Crystal record: LiAuF2 (P4/mmm)

This crystal was modelled from LiAgF2 (P4/mmm; itself made from LiF by substitution) by replacing Ag by Au.

How was it computed?
We optimised the atoms and lattice with plane-wave PBE in Quantum ESPRESSO, keeping the symmetry.

Computing times, on virtual CPUs of a shared server
Method | k-points | One run
PBE (Quantum ESPRESSO) | 11×11×8 | 2.2 min on 1 CPU
One run is the wall time to compute the 4-atom cell from scratch, at fixed geometry with those k-points, plus any analysis of its bands, orbitals and charges, which differs between methods.

The cell's proportions changed by 40% as it relaxed. A machine-learned potential finds that this structure, once disturbed, distorts and gains at least 219 meV per atom. The density of states is a broadened average over interpolated bands, and can be 20% or more from the value at the Fermi level itself. The orbitals' densities at the program's own Fermi level add up to more than the PBE density of states. Two such values in three are over 10% too low, and some by half.

What does the calculation predict?
Property | PBE
Formation energy (eV/atom) | −1.348
Volume per atom (Å³) | 17.35
Density of states at E_F (states/eV per atom) | 0.07

It has no band gap in PBE, and the states at the Fermi level are mainly Au d, F p and Au s. Local-orbital PBEsol in the program SIESTA has no result, as it relaxes the crystal to another structure. The machine-learned potential SevenNet-0 has no result, as it relaxes the crystal to another structure.

Where are the atoms?
data_LiAuF2
_symmetry_space_group_name_H-M 'P4/mmm'
_symmetry_Int_Tables_number 123
_cell_length_a 4.115
_cell_length_b 4.115
_cell_length_c 4.098
_cell_angle_alpha 90
_cell_angle_beta 90
_cell_angle_gamma 90
loop_
_atom_site_label
_atom_site_fract_x
_atom_site_fract_y
_atom_site_fract_z
Li1 0.5 0.5 0.5
F1 0 0 0.5
F2 0.5 0.5 0
Au1 0 0 0